Relaxed structures: ScPd3Au3

Films of ScPd3Au3 were cut with (0001) or (10-11) faces. Each has the bulk's composition, and bare surfaces. Indices refer to the conventional cell of the ordered crystal (R-3). The in-plane lattice was held at the bulk's, and all atoms relaxed.

ScPd3Au3 (R-3), relaxed in PBEsol:
{"group": "R-3", "cell": {"a": 7.481, "c": 13.985}, "sites": [["Au", "18f", 0.0433, 0.2412, 0.4167], ["Pd", "18f", 0.0467, 0.2388, 0.9185], ["Sc", "6c", 0, 0, 0.2384]]}

The (0001) surface of ScPd3Au3 (R-3), 9.3 Å film, relaxed in r2SCAN:
28
Lattice="7.5479 0 0 -3.774 6.5367 0 0 0 20.0451" pbc="T T F"
Au 4.384 0.611 6.465
Pd -0.548 1.574 6.498
Au 2.111 2.435 6.465
Au 4.827 3.491 6.465
Pd 2.685 5.275 6.498
Pd -2.137 6.225 6.498
Sc 0 4.358 6.747
Sc 0 0 8.629
Pd 0.556 2.797 8.848
Pd -1.629 4.657 8.848
Pd 1.074 5.619 8.848
Au 2.711 0.877 8.869
Au 5.433 1.909 8.869
Au 3.178 3.75 8.869
Au 5.889 0.27 11.177
Au 1.063 1.302 11.177
Pd -1.074 3.096 11.197
Pd 1.629 4.059 11.197
Au 4.37 4.966 11.177
Pd -0.556 5.918 11.197
Sc 3.774 2.179 11.416
Sc 0 4.358 13.298
Pd 4.322 0.605 13.547
Pd 2.137 2.491 13.547
Pd 4.863 3.441 13.547
Au -0.61 1.568 13.58
Au 2.721 5.224 13.58
Au -2.111 6.281 13.58

The (0001) surface of ScPd3Au3 (R-3), 9.3 Å film, relaxed in PBEsol:
28
Lattice="7.4812 0 0 -3.7406 6.4789 0 0 0 20.0451" pbc="T T F"
Au 4.339 0.612 6.515
Pd -0.542 1.554 6.531
Au 2.101 2.415 6.515
Au 4.781 3.452 6.515
Pd 2.666 5.232 6.531
Pd -2.124 6.171 6.531
Sc 0 4.319 6.741
Sc 0 0 8.664
Au 2.685 0.872 8.88
Au 5.383 1.889 8.88
Pd 0.55 2.78 8.862
Au 3.153 3.717 8.88
Pd -1.608 4.612 8.862
Pd 1.058 5.565 8.862
Au 5.839 0.27 11.165
Au 1.055 1.287 11.165
Pd -1.058 3.073 11.184
Pd 1.608 4.026 11.184
Au 4.328 4.921 11.165
Pd -0.55 5.859 11.184
Sc 3.741 2.16 11.381
Sc 0 4.319 13.304
Pd 4.283 0.605 13.514
Au -0.599 1.547 13.53
Pd 2.124 2.467 13.514
Pd 4.815 3.406 13.514
Au 2.7 5.187 13.53
Au -2.101 6.224 13.53

The (10-11) surface of ScPd3Au3 (R-3), 11.8 Å film, relaxed in r2SCAN:
28
Lattice="6.4148 -0.0021 0 -1.9722 6.1041 0 0 0 24.2872" pbc="T T F"
Au 5.07 2.919 6.595
Au 2.537 4.148 7.021
Pd -0.086 5.261 7.398
Sc 5.986 0.365 7.757
Au 3.08 1.527 7.974
Pd 0.618 2.819 8.526
Pd 4.449 4.001 9.055
Pd 1.904 5.328 9.4
Pd 1.319 0.369 9.821
Au 5.195 1.589 10.221
Sc 2.455 2.863 10.531
Pd -0.005 3.998 11.107
Au 3.876 5.19 11.494
Au 3.224 0.262 11.902
Au 0.715 1.538 12.385
Au 4.506 2.712 12.793
Pd 1.973 3.906 13.18
Sc -0.488 5.041 13.756
Au 5.159 0.208 14.067
Pd 2.621 1.431 14.466
Pd 0.063 2.576 14.887
Pd 3.933 3.901 15.232
Pd 1.35 5.085 15.761
Au 0.86 0.273 16.313
Sc 4.368 1.433 16.53
Pd 2.053 2.643 16.89
Au -0.57 3.756 17.266
Au 3.313 4.983 17.692

The (10-11) surface of ScPd3Au3 (R-3), 11.8 Å film, relaxed in PBEsol:
28
Lattice="6.3552 0 0 -1.9518 6.048 0 0 0 24.2872" pbc="T T F"
Au 5.021 2.947 6.635
Au 2.507 4.089 7.059
Pd -0.044 5.217 7.448
Sc 5.917 0.366 7.777
Au 3.084 1.524 8.029
Pd 0.612 2.789 8.551
Pd 4.423 3.986 9.077
Pd 1.891 5.275 9.428
Pd 1.312 0.367 9.84
Au 5.147 1.576 10.23
Sc 2.447 2.833 10.559
Pd -0.005 3.965 11.105
Au 3.839 5.149 11.505
Au 3.199 0.26 11.91
Au 0.704 1.525 12.377
Au 4.468 2.684 12.783
Pd 1.957 3.868 13.182
Sc -0.495 5 13.728
Au 5.111 0.209 14.057
Pd 2.591 1.418 14.447
Pd 0.06 2.558 14.86
Pd 3.884 3.847 15.21
Pd 1.34 5.043 15.736
Au 0.82 0.26 16.258
Sc 4.342 1.419 16.51
Pd 1.996 2.616 16.839
Au -0.556 3.744 17.228
Au 3.286 4.886 17.652
